Relaxed structures: LaAgSeSO8

In LaAgSeSO8, every Ag atom was replaced by Na, Cu or Au. Each began in the structure of LaAgSeSO8, and the atoms and the lattice relaxed within its symmetry.

LaNaSeSO8 (P3m1), unstable to distortion according to a learned potential, relaxed in PBEsol (GPAW):
{"group": "P3m1", "cell": {"a": 5.325, "c": 7.444}, "sites": [["La", "1a", 0, 0, 0.5045], ["Na", "1a", 0, 0, 0.9913], ["O", "1b", "1/3", "2/3", 0.5264], ["O", "1c", "2/3", "1/3", 0.4946], ["O", "3d", 0.1628, 0.3256, 0.2349], ["O", "3d", 0.3605, 0.1802, 0.76], ["S", "1c", "2/3", "1/3", 0.6962], ["Se", "1b", "1/3", "2/3", 0.3022]]}

LaCuSeSO8 (P3m1), unstable to distortion according to a learned potential, relaxed in PBEsol (GPAW):
{"group": "P3m1", "cell": {"a": 5.315, "c": 6.918}, "sites": [["Cu", "1a", 0, 0, 0.0002], ["La", "1a", 0, 0, 0.504], ["O", "1b", "1/3", "2/3", 0.5272], ["O", "1c", "2/3", "1/3", 0.4972], ["O", "3d", 0.1594, 0.3188, 0.2095], ["O", "3d", 0.3582, 0.1791, 0.7818], ["S", "1c", "2/3", "1/3", 0.7143], ["Se", "1b", "1/3", "2/3", 0.2831]]}

LaAuSeSO8 (P3m1), unstable to distortion according to a learned potential, relaxed in PBEsol (GPAW):
{"group": "P3m1", "cell": {"a": 5.324, "c": 7.715}, "sites": [["Au", "1a", 0, 0, 0.9963], ["La", "1a", 0, 0, 0.5062], ["O", "1b", "1/3", "2/3", 0.5247], ["O", "1c", "2/3", "1/3", 0.4952], ["O", "3d", 0.1612, 0.3225, 0.2432], ["O", "3d", 0.3591, 0.1795, 0.7503], ["S", "1c", "2/3", "1/3", 0.6899], ["Se", "1b", "1/3", "2/3", 0.3075]]}

LaNaSeSO8 (P3m1), held on the lattice of LaAgSeSO8, relaxed in r2SCAN (VASP):
{"group": "P3m1", "cell": {"a": 5.356, "c": 7.612}, "sites": [["La", "1a", 0, 0, 0.5049], ["Na", "1a", 0, 0, 0.9941], ["O", "1b", "1/3", "2/3", 0.5202], ["O", "1c", "2/3", "1/3", 0.5001], ["O", "3d", 0.1642, 0.3284, 0.237], ["O", "3d", 0.3643, 0.1822, 0.7573], ["S", "1c", "2/3", "1/3", 0.696], ["Se", "1b", "1/3", "2/3", 0.3017]]}

LaNaSeSO8 (P3m1), held on the lattice of LaAgSeSO8, relaxed in PBEsol (GPAW):
{"group": "P3m1", "cell": {"a": 5.337, "c": 7.575}, "sites": [["La", "1a", 0, 0, 0.5046], ["Na", "1a", 0, 0, 0.9922], ["O", "1b", "1/3", "2/3", 0.5245], ["O", "1c", "2/3", "1/3", 0.4958], ["O", "3d", 0.1629, 0.3258, 0.2381], ["O", "3d", 0.3608, 0.1804, 0.7567], ["S", "1c", "2/3", "1/3", 0.6941], ["Se", "1b", "1/3", "2/3", 0.3042]]}
